Crystal record: SrSnS2 (Pm)

SrSnS2 was modelled from SrGeS2 (Pm) by replacing Ge by Sn.

Structure relaxed by PBEsol in the program Quantum ESPRESSO. Also run on that structure: the hybrid HSE06 (VASP). Relaxed separately: the machine-learned potential PET-OMat-S and MS1 (VASP).

Computing times, on virtual CPUs of a shared Intel Xeon server
Method | k-points | One run
PBEsol (Quantum ESPRESSO) | 8×7×5 | 2.6 min on 2 CPUs
r2SCAN (VASP) | 8×7×5 | not given
MS1 (VASP) | 8×7×5 | not given
ωB97X (VASP) | 4×4×3 | not given
HSE06 (VASP) | 4×4×3 | not given
PET-OMat-S | n/a | under 1 s on 1 CPU
One run is the wall time to compute the 4-atom cell from scratch, at fixed geometry with those k-points, plus any analysis of its bands, orbitals and charges, which differs between methods.

The cell's proportions changed by 31% as it relaxed. The formation energy's elemental references include the S8 molecule. MS1 is a meta-GGA “made simple”, with one fitted parameter. MS1 typically makes a semiconductor's gap 0.6 eV too narrow.

data_SrSnS2
_symmetry_space_group_name_H-M 'Pm'
_symmetry_Int_Tables_number 6
_cell_length_a 4.189
_cell_length_b 4.139
_cell_length_c 5.899
_cell_angle_alpha 90
_cell_angle_beta 91.3
_cell_angle_gamma 90
loop_
_atom_site_label
_atom_site_fract_x
_atom_site_fract_y
_atom_site_fract_z
S1 0.158 0 0.5435
S2 0.5994 0.5 0.0786
Sn1 0.5907 0.5 0.5328
Sr1 0.1008 0 0.0452

Sr has 6 S at 2.94 to 2.97 Å; Sn has 6 S at 2.68 to 3.22 Å.

Band gap (eV): PBEsol gives 0.22, HSE06 gives 0.48, MS1 gives 0.50
Formation energy (eV/atom): PBEsol gives −1.351, PET-OMat-S gives −1.303, MS1 gives −1.351
Volume per atom (Å³): PBEsol gives 25.56, PET-OMat-S gives 27.25, MS1 gives 27.23
Bulk modulus (GPa): PBEsol gives 45, PET-OMat-S gives 38
Harmonic-mean electron mass (m_e): MS1 gives 0.243
Harmonic-mean hole mass (m_e): MS1 gives 0.20
Shear modulus (GPa): PBEsol gives 20, PET-OMat-S gives 19
Debye temperature from elasticity (K): PBEsol gives 242, PET-OMat-S gives 238
Highest TO phonon at Γ (cm⁻¹): PBEsol gives 225, PET-OMat-S gives 201

The PBEsol gap is so narrow that the bands may be crossed or inverted.

At 0 K, PBEsol finds no imaginary vibration at the zone centre.